Relaxed structures: Si4C3Ge

Hydrostatic pressure was applied to Si4C3Ge. The atoms and the lattice relaxed at each pressure.

Si4C3Ge (P3m1), at 1.5 GPa, relaxed in rev-vdW-DF2 (VASP):
{"group": "P3m1", "cell": {"a": 3.034, "c": 13.174}, "sites": [["C", "1a", 0, 0, 0.1884], ["C", "1c", "2/3", "1/3", 0.3812], ["C", "1c", "2/3", "1/3", 0.9956], ["Ge", "1a", 0, 0, 0.6204], ["Si", "1a", 0, 0, 0.0447], ["Si", "1a", 0, 0, 0.4307], ["Si", "1c", "2/3", "1/3", 0.2374], ["Si", "1c", "2/3", "1/3", 0.8516]]}

Si4C3Ge (P3m1), at 3 GPa, relaxed in rev-vdW-DF2 (VASP):
{"group": "P3m1", "cell": {"a": 3.024, "c": 12.982}, "sites": [["C", "1a", 0, 0, 0.188], ["C", "1c", "2/3", "1/3", 0.3833], ["C", "1c", "2/3", "1/3", 0.9928], ["Ge", "1a", 0, 0, 0.6254], ["Si", "1a", 0, 0, 0.0425], ["Si", "1a", 0, 0, 0.4335], ["Si", "1c", "2/3", "1/3", 0.2376], ["Si", "1c", "2/3", "1/3", 0.8469]]}

Si4C3Ge (P3m1), at 4.5 GPa, relaxed in rev-vdW-DF2 (VASP):
{"group": "P3m1", "cell": {"a": 3.016, "c": 12.776}, "sites": [["C", "1a", 0, 0, 0.1876], ["C", "1c", "2/3", "1/3", 0.3856], ["C", "1c", "2/3", "1/3", 0.9898], ["Ge", "1a", 0, 0, 0.631], ["Si", "1a", 0, 0, 0.04], ["Si", "1a", 0, 0, 0.4366], ["Si", "1c", "2/3", "1/3", 0.2379], ["Si", "1c", "2/3", "1/3", 0.8416]]}
